Relaxed structures: HfSnS2Se2

The amount of Sb in HfSnS2Se2 was varied, by putting it in place of one Se atom (next to 3 Hf) in cells of 24 and 12 atoms. In each cell the atoms and the lattice relaxed.

HfSnS2Se2 (P3m1), relaxed in PBE+D3(BJ) (VASP):
{"group": "P3m1", "cell": {"a": 3.702, "c": 12.004}, "sites": [["Hf", "1c", "2/3", "1/3", 0.6203], ["S", "1b", "1/3", "2/3", 0.5051], ["S", "1b", "1/3", "2/3", 0.9962], ["Se", "1a", 0, 0, 0.7544], ["Se", "1c", "2/3", "1/3", 0.2549], ["Sn", "1a", 0, 0, 0.1192]]}

Sb substituting for Se (next to 3 Hf) in HfSnS2Se2 (P3m1), 12.5% Sb, relaxed in PBE+D3(BJ) (VASP):
{"group": "P3m1", "cell": {"a": 7.382, "c": 12.123}, "sites": [["Hf", "1b", "1/3", "2/3", 0.6199], ["Hf", "3d", 0.3357, 0.1679, 0.6137], ["S", "1c", "2/3", "1/3", 0.5001], ["S", "1c", "2/3", "1/3", 0.9988], ["S", "3d", 0.1678, 0.3357, 0.5032], ["S", "3d", 0.1681, 0.3362, 0.9971], ["Sb", "1a", 0, 0, 0.7813], ["Se", "1b", "1/3", "2/3", 0.2566], ["Se", "3d", 0.3311, 0.1656, 0.2544], ["Se", "3d", 0.5006, 0.0011, 0.7524], ["Sn", "1a", 0, 0, 0.1178], ["Sn", "3d", 0.0002, 0.5001, 0.1211]]}

Sb substituting for Se (next to 3 Hf) in HfSnS2Se2 (P3m1), 25% Sb, relaxed in PBE+D3(BJ) (VASP):
12
Lattice="3.6703 0 0 -1.8352 3.1786 0 0 0 24.7279" pbc="T T T"
Sn 1.835 1.06 1.361
Se 0 2.119 3.001
S 0 0 6.01
Hf 0 2.119 7.355
Sb 1.835 1.06 9.528
S 0 0 12.536
Sn 1.835 1.06 14.031
Se 0 2.119 15.67
S 0 0 18.677
Hf 0 2.119 20.077
Se 1.835 1.06 21.7
S 0 0 24.602
